Relaxed structures: NiCrO4

In a sheet of NiCrO4, a fraction x of the Ni atoms was replaced by Fe. Every composition used one cell of 12 atoms with 2 of these sites, and the atoms and the in-plane lattice relaxed.

A sheet of NiCrO4, spin-polarized, relaxed in PBEsol (VASP):
12
Lattice="4.8902 2.8272 0 -4.8902 2.8272 0 0 0 14.9008" pbc="T T F"
O 0.821 1.414 6.507
O -1.645 2.827 6.509
O 3.245 2.827 6.509
O 0.821 4.241 6.507
Cr 0 0 7.45
Ni -2.445 1.414 7.45
Ni 2.445 1.414 7.45
Cr 0 2.827 7.45
O -0.821 1.414 8.394
O -3.245 2.827 8.392
O 1.645 2.827 8.392
O -0.821 4.241 8.394

A sheet of FeNiCr2O8, spin-polarized, relaxed in PBEsol (VASP):
12
Lattice="4.8908 2.835 0 -4.8908 2.835 0 0 0 14.912" pbc="T T F"
O 0.83 1.418 6.496
O -1.655 2.844 6.515
O 3.236 2.826 6.515
O 0.798 4.253 6.516
Cr 0 0 7.456
Ni -2.445 1.418 7.456
Fe 2.445 1.418 7.456
Cr 0 2.835 7.456
O -0.798 1.418 8.396
O -3.236 2.844 8.397
O 1.655 2.826 8.397
O -0.83 4.253 8.416

A sheet of FeCrO4, spin-polarized, relaxed in PBEsol (VASP):
12
Lattice="4.9248 2.8181 0 -4.9248 2.8181 0 0 0 14.916" pbc="T T F"
O 0.822 1.409 6.509
O -1.669 2.818 6.509
O 3.255 2.818 6.509
O 0.822 4.227 6.509
Cr 0 0 7.458
Fe -2.462 1.409 7.458
Fe 2.462 1.409 7.458
Cr 0 2.818 7.458
O -0.822 1.409 8.407
O -3.255 2.818 8.407
O 1.669 2.818 8.407
O -0.822 4.227 8.407
